Relaxed structures: Cd8S7Se

One point defect at a time was put into Cd8S7Se: Se-on-S antisite (site 1 of 7); S vacancy (site 5 of 7). The perfect cell has 48 atoms. Its lattice was held, and the atoms relaxed.

A neutral Se-on-S antisite (site 1 of 7) in Cd8S7Se (P3m1), 48-atom cell, relaxed in r2SCAN (VASP):
{"group": "P31m", "cell": {"a": 7.255, "c": 27.257}, "sites": [["Cd", "1a", 0, 0, 0.1236], ["Cd", "1a", 0, 0, 0.3741], ["Cd", "1a", 0, 0, 0.6221], ["Cd", "1a", 0, 0, 0.8797], ["Cd", "2b", "1/3", "2/3", 0.1264], ["Cd", "2b", "1/3", "2/3", 0.3761], ["Cd", "2b", "1/3", "2/3", 0.6218], ["Cd", "2b", "1/3", "2/3", 0.8789], ["Cd", "3c", 0, 0.6563, 0.2522], ["Cd", "3c", 0, 0.6655, 0.0022], ["Cd", "3c", 0, 0.6666, 0.7452], ["Cd", "3c", 0, 0.668, 0.4987], ["S", "1a", 0, 0, 0.468], ["S", "1a", 0, 0, 0.7156], ["S", "1a", 0, 0, 0.973], ["S", "2b", "1/3", "2/3", 0.2202], ["S", "2b", "1/3", "2/3", 0.4694], ["S", "2b", "1/3", "2/3", 0.7154], ["S", "2b", "1/3", "2/3", 0.9722], ["S", "3c", 0, 0.6646, 0.0958], ["S", "3c", 0, 0.6647, 0.3457], ["S", "3c", 0, 0.667, 0.5922], ["Se", "1a", 0, 0, 0.2207], ["Se", "3c", 0, 0.6673, 0.8426]]}

A neutral Se-on-S antisite (site 1 of 7) in Cd8S7Se (P3m1), 48-atom cell, relaxed in PBEsol (VASP):
{"group": "P31m", "cell": {"a": 7.19, "c": 27.043}, "sites": [["Cd", "1a", 0, 0, 0.1202], ["Cd", "1a", 0, 0, 0.3779], ["Cd", "1a", 0, 0, 0.6259], ["Cd", "1a", 0, 0, 0.8763], ["Cd", "2b", "1/3", "2/3", 0.1209], ["Cd", "2b", "1/3", "2/3", 0.3782], ["Cd", "2b", "1/3", "2/3", 0.6238], ["Cd", "2b", "1/3", "2/3", 0.8735], ["Cd", "3c", 0, 0.332, 0.5013], ["Cd", "3c", 0, 0.3334, 0.2549], ["Cd", "3c", 0, 0.3344, 0.9977], ["Cd", "3c", 0, 0.3441, 0.7477], ["S", "1a", 0, 0, 0.027], ["S", "1a", 0, 0, 0.2845], ["S", "1a", 0, 0, 0.5321], ["S", "2b", "1/3", "2/3", 0.0277], ["S", "2b", "1/3", "2/3", 0.2847], ["S", "2b", "1/3", "2/3", 0.5306], ["S", "2b", "1/3", "2/3", 0.7799], ["S", "3c", 0, 0.333, 0.4079], ["S", "3c", 0, 0.3353, 0.6543], ["S", "3c", 0, 0.3353, 0.9042], ["Se", "1a", 0, 0, 0.7793], ["Se", "3c", 0, 0.3328, 0.1575]]}

A neutral S vacancy (site 5 of 7) in Cd8S7Se (P3m1), 48-atom cell, relaxed in r2SCAN (VASP):
{"group": "P31m", "cell": {"a": 7.255, "c": 27.257}, "sites": [["Cd", "1a", 0, 0, 0.1255], ["Cd", "1a", 0, 0, 0.3758], ["Cd", "1a", 0, 0, 0.6482], ["Cd", "1a", 0, 0, 0.8793], ["Cd", "2b", "1/3", "2/3", 0.1262], ["Cd", "2b", "1/3", "2/3", 0.3793], ["Cd", "2b", "1/3", "2/3", 0.6219], ["Cd", "2b", "1/3", "2/3", 0.8712], ["Cd", "3c", 0, 0.6616, 0.9998], ["Cd", "3c", 0, 0.6664, 0.2521], ["Cd", "3c", 0, 0.6732, 0.5043], ["Cd", "3c", 0, 0.7023, 0.7371], ["S", "1a", 0, 0, 0.2202], ["S", "1a", 0, 0, 0.4698], ["S", "1a", 0, 0, 0.9718], ["S", "2b", "1/3", "2/3", 0.2204], ["S", "2b", "1/3", "2/3", 0.4739], ["S", "2b", "1/3", "2/3", 0.7161], ["S", "2b", "1/3", "2/3", 0.9663], ["S", "3c", 0, 0.6645, 0.3465], ["S", "3c", 0, 0.6656, 0.0942], ["S", "3c", 0, 0.6836, 0.5987], ["Se", "3c", 0, 0.6762, 0.8358]]}

A neutral S vacancy (site 5 of 7) in Cd8S7Se (P3m1), 48-atom cell, relaxed in PBEsol (VASP):
{"group": "P31m", "cell": {"a": 7.19, "c": 27.043}, "sites": [["Cd", "1a", 0, 0, 0.1204], ["Cd", "1a", 0, 0, 0.3518], ["Cd", "1a", 0, 0, 0.624], ["Cd", "1a", 0, 0, 0.8746], ["Cd", "2b", "1/3", "2/3", 0.1291], ["Cd", "2b", "1/3", "2/3", 0.3776], ["Cd", "2b", "1/3", "2/3", 0.6206], ["Cd", "2b", "1/3", "2/3", 0.8738], ["Cd", "3c", 0, 0.2948, 0.2634], ["Cd", "3c", 0, 0.3269, 0.4955], ["Cd", "3c", 0, 0.3335, 0.7479], ["Cd", "3c", 0, 0.3387, 0.0003], ["S", "1a", 0, 0, 0.028], ["S", "1a", 0, 0, 0.53], ["S", "1a", 0, 0, 0.7799], ["S", "2b", "1/3", "2/3", 0.034], ["S", "2b", "1/3", "2/3", 0.2836], ["S", "2b", "1/3", "2/3", 0.5259], ["S", "2b", "1/3", "2/3", 0.7796], ["S", "3c", 0, 0.3161, 0.4011], ["S", "3c", 0, 0.3345, 0.9059], ["S", "3c", 0, 0.3355, 0.6535], ["Se", "3c", 0, 0.3231, 0.1646]]}
